Relaxed structures: CaCrP2O7

One point defect at a time was put into CaCrP2O7: O vacancy (site 2 of 7); Ca vacancy. The perfect cell has 44 atoms. Its lattice was held, and the atoms relaxed.

CaCrP2O7 (P-1), spin-polarized, not the ground state, relaxed in HSE06:
{"group": "P-1", "cell": {"a": 6.194, "b": 6.495, "c": 7.22, "alpha": 82.1, "beta": 88.52, "gamma": 68.45}, "sites": [["Ca", "2i", 0.2089, 0.2735, 0.3747], ["Cr", "2i", 0.2342, 0.8783, 0.8304], ["O", "2i", 0.0981, 0.9958, 0.2639], ["O", "2i", 0.1438, 0.6236, 0.4539], ["O", "2i", 0.1687, 0.5844, 0.8599], ["O", "2i", 0.2493, 0.1893, 0.796], ["O", "2i", 0.3932, 0.8435, 0.5171], ["O", "2i", 0.4249, 0.2572, 0.0849], ["O", "2i", 0.439, 0.6462, 0.23], ["P", "2i", 0.2628, 0.7791, 0.3746], ["P", "2i", 0.336, 0.3434, 0.8827]]}

A neutral O vacancy (site 2 of 7) in CaCrP2O7 (P-1), 44-atom cell, spin-polarized, not the ground state, relaxed in HSE06:
43
Lattice="-3.7918 6.051 0.0754 -2.2114 -5.1303 7.0861 6.385 0.8865 7.1591" pbc="T T T"
Cr -1.145 0.886 1.234
O -1.845 4.151 1.666
O 0.652 0.223 1.909
P -2.602 5.049 2.736
O -3.696 4.168 3.268
O -1.91 1.432 3.424
O -1.612 5.549 3.767
O 0.2 2.79 3.918
Ca -1.862 -1.041 4.336
P -0.914 1.922 4.456
Ca 0.503 4.971 4.668
O -0.427 0.694 5.219
O -1.657 2.865 5.502
O -3.975 1.866 5.614
O 2.142 1.852 5.752
Cr 1.309 0.017 5.969
O 0.245 -1.749 6.112
O 2.603 4.298 6.132
P -3.074 2.869 6.288
P 3.068 2.867 6.36
O -3.038 -0.707 6.515
O 3.101 -0.704 6.604
O -2.719 2.483 7.726
O 3.446 2.577 7.81
P -2.663 -1.063 7.951
O -2.226 -2.511 8.099
P 3.434 -1.071 8.06
O 0.152 3.552 8.229
Cr -0.912 1.777 8.393
O -1.688 -0.107 8.599
O 4.35 -0.052 8.708
O 2.034 -1.071 8.83
O 0.811 1.104 9.1
Ca -0.18 -3.095 9.651
P 1.195 -0.165 9.942
Ca 2.201 2.834 9.915
O 1.964 -3.705 10.563
O 2.292 0.398 10.896
O 4.084 -2.363 11.031
P 2.987 -3.23 11.575
O -0.267 1.588 12.387
O 2.265 -2.33 12.666
Cr 1.536 0.913 13.041

A neutral O vacancy (site 2 of 7) in CaCrP2O7 (P-1), 44-atom cell, spin-polarized, not the ground state, relaxed in PBEsol:
43
Lattice="-3.7676 5.9997 0.073 -2.183 -5.0801 7.0563 6.3548 0.8833 7.1493" pbc="T T T"
Cr -1.13 0.855 1.218
O -1.838 4.075 1.678
O 0.641 0.233 1.909
P -2.587 5.002 2.746
O -3.684 4.12 3.295
O -1.895 1.421 3.381
O -1.582 5.527 3.767
O 0.242 2.791 3.858
Ca -1.858 -1.008 4.301
P -0.88 1.922 4.407
Ca 0.495 4.944 4.681
O -0.404 0.68 5.177
O -1.608 2.897 5.454
O -3.936 1.855 5.554
O 2.12 1.848 5.713
Cr 1.297 0.042 5.965
O 0.245 -1.699 6.115
O 2.572 4.303 6.157
P -3.032 2.859 6.254
P 3.056 2.859 6.345
O -3.019 -0.675 6.474
O 3.057 -0.666 6.615
O -2.667 2.438 7.693
O 3.454 2.534 7.795
P -2.627 -1.062 7.912
O -2.186 -2.525 8.029
P 3.4 -1.069 8.073
O 0.17 3.497 8.193
Cr -0.879 1.743 8.349
O -1.631 -0.117 8.572
O 4.318 -0.046 8.745
O 1.998 -1.125 8.869
O 0.818 1.109 9.075
Ca -0.13 -3.08 9.609
Ca 2.22 2.8 9.897
P 1.167 -0.155 9.965
O 1.972 -3.708 10.521
O 2.291 0.432 10.896
O 4.102 -2.326 10.962
P 2.999 -3.19 11.524
O -0.238 1.584 12.375
O 2.275 -2.238 12.587
Cr 1.542 0.936 13.024

A neutral O vacancy (site 2 of 7) in CaCrP2O7 (P-1), 44-atom cell, spin-polarized, not the ground state, relaxed in r2SCAN:
43
Lattice="-3.7761 6.0077 0.0518 -2.2058 -5.1229 7.0367 6.3971 0.8771 7.1121" pbc="T T T"
Cr -1.132 0.84 1.184
O -1.821 4.053 1.677
O 0.655 0.189 1.863
P -2.59 4.992 2.707
O -3.679 4.12 3.266
O -1.896 1.402 3.368
O -1.605 5.542 3.725
O 0.209 2.784 3.845
Ca -1.865 -1.029 4.298
P -0.905 1.92 4.397
Ca 0.525 4.97 4.59
O -0.422 0.702 5.186
O -1.655 2.889 5.418
O -3.964 1.857 5.533
O 2.163 1.855 5.632
Cr 1.307 0.037 5.947
O 0.232 -1.717 6.121
O 2.593 4.302 6.121
P -3.063 2.854 6.23
P 3.075 2.866 6.284
O -3.026 -0.7 6.468
O 3.095 -0.686 6.574
O -2.69 2.422 7.654
O 3.469 2.515 7.719
P -2.638 -1.108 7.892
O -2.198 -2.562 7.988
P 3.448 -1.102 8.016
O 0.198 3.476 8.108
Cr -0.876 1.71 8.287
O -1.669 -0.158 8.569
O 4.361 -0.088 8.688
O 2.06 -1.156 8.821
O 0.849 1.046 8.986
Ca -0.141 -3.154 9.625
Ca 2.241 2.776 9.829
P 1.207 -0.197 9.887
O 2.016 -3.766 10.481
O 2.299 0.401 10.834
O 4.114 -2.369 10.918
P 3.017 -3.221 11.488
O -0.243 1.591 12.352
O 2.265 -2.257 12.505
Cr 1.554 0.913 12.981

A neutral Ca vacancy in CaCrP2O7 (P-1), 44-atom cell, spin-polarized, not the ground state, relaxed in HSE06:
43
Lattice="-3.7918 6.051 0.0754 -2.2114 -5.1303 7.0861 6.385 0.8865 7.1591" pbc="T T T"
Cr -1.003 0.953 1.282
O -1.875 4.227 1.721
O 0.65 0.288 1.908
P -2.629 5.157 2.792
O -1.697 1.294 3.01
O -3.768 4.269 3.252
O -1.657 5.533 3.87
O -0.14 2.946 4.164
P -1.085 1.841 4.337
Ca -1.82 -1.194 4.572
Ca 0.591 4.933 4.589
O -2.463 2.322 4.971
O -0.568 0.67 5.166
Cr 1.267 -0.048 5.873
O 2.095 1.786 5.874
O 0.21 -1.82 6.073
O 2.589 4.244 6.221
P -3.2 2.774 6.339
P 3.094 2.817 6.261
O -4.393 1.874 6.405
O -3.114 -0.717 6.535
O 3.027 -0.867 6.58
O -2.18 2.57 7.44
O 3.716 2.537 7.642
P -2.715 -1.003 7.99
P 3.485 -1.047 8.019
O -2.313 -2.456 8.135
O 0.183 3.57 8.379
O -1.733 0.016 8.534
O 4.491 -0.009 8.465
Cr -0.894 1.854 8.605
O 2.172 -0.961 8.927
O 0.895 1.187 8.963
Ca 2.323 2.981 9.727
P 1.387 0.035 9.893
O 0.275 -0.703 10.515
O -1.35 2.033 10.473
O 2.411 0.662 10.835
O 4.293 -2.504 11.163
P 3.111 -3.319 11.594
O 2.098 -2.308 12.264
O -0.402 1.667 12.725
Cr 1.411 0.888 13.254

A neutral Ca vacancy in CaCrP2O7 (P-1), 44-atom cell, spin-polarized, not the ground state, relaxed in PBEsol:
43
Lattice="-3.7676 5.9997 0.073 -2.183 -5.0801 7.0563 6.3548 0.8833 7.1493" pbc="T T T"
Cr -0.963 0.897 1.208
O 0.711 0.31 1.933
O -1.829 4.119 1.892
P -2.654 5.115 2.862
O -1.699 1.244 2.976
O -3.831 4.251 3.283
O 2.029 -0.509 3.963
O -0.081 2.926 4.068
P -1.052 1.834 4.271
Ca -1.861 -1.203 4.629
Ca 0.602 4.92 4.553
O -2.419 2.351 4.933
O -0.529 0.658 5.136
Cr 1.256 -0.005 5.816
O 2.057 1.795 5.809
O 0.219 -1.721 6.053
P 3.079 2.823 6.232
O 2.561 4.264 6.205
O -4.406 1.929 6.315
P -3.163 2.794 6.318
O 2.92 -0.814 6.576
O -3.185 -0.636 6.572
O -2.201 2.579 7.456
O 3.69 2.514 7.618
O -2.271 -2.456 8.032
P 3.506 -1.056 7.985
P -2.699 -0.998 8.002
O 0.288 3.508 8.217
O 4.55 -0.024 8.372
Cr -0.772 1.778 8.443
O -1.675 -0.009 8.529
O 1.029 1.144 8.939
O 2.297 -1.03 9.044
Ca 2.344 2.962 9.685
P 1.428 0.003 9.927
O -1.374 1.99 10.424
O 0.274 -0.747 10.479
O 2.382 0.646 10.963
O 4.287 -2.473 11.062
P 3.09 -3.286 11.502
O 2.119 -2.221 12.208
O -0.394 1.667 12.679
Cr 1.383 0.956 13.206

A neutral Ca vacancy in CaCrP2O7 (P-1), 44-atom cell, spin-polarized, not the ground state, relaxed in r2SCAN:
43
Lattice="-3.7761 6.0077 0.0518 -2.2058 -5.1229 7.0367 6.3971 0.8771 7.1121" pbc="T T T"
Cr -0.994 0.883 1.178
O 0.696 0.234 1.839
O -1.813 4.1 1.855
P -2.657 5.093 2.791
O -1.663 1.232 2.958
O -3.824 4.238 3.229
O 2.017 -0.497 3.9
O -0.068 2.922 4.034
P -1.038 1.84 4.249
Ca 0.626 4.928 4.521
Ca -1.871 -1.185 4.562
O -2.395 2.373 4.892
O -0.529 0.679 5.125
Cr 1.269 -0.016 5.791
O 2.085 1.794 5.78
O 0.234 -1.742 6.036
O -4.379 1.912 6.248
P 3.084 2.832 6.203
O 2.561 4.259 6.192
P -3.163 2.788 6.272
O 2.957 -0.847 6.539
O -3.179 -0.689 6.538
O -2.208 2.559 7.404
O 3.699 2.512 7.58
P 3.517 -1.098 7.948
O -2.299 -2.518 7.987
P -2.706 -1.059 7.958
O 0.294 3.488 8.169
O 4.522 -0.046 8.365
Cr -0.782 1.737 8.403
O -1.697 -0.076 8.5
O 1.035 1.08 8.838
O 2.288 -1.085 8.972
Ca 2.351 2.916 9.653
P 1.453 -0.029 9.842
O 0.312 -0.744 10.446
O -1.338 1.945 10.426
O 2.43 0.636 10.825
O 4.281 -2.499 11.061
P 3.095 -3.304 11.518
O 2.094 -2.245 12.168
O -0.406 1.707 12.716
Cr 1.395 0.921 13.186
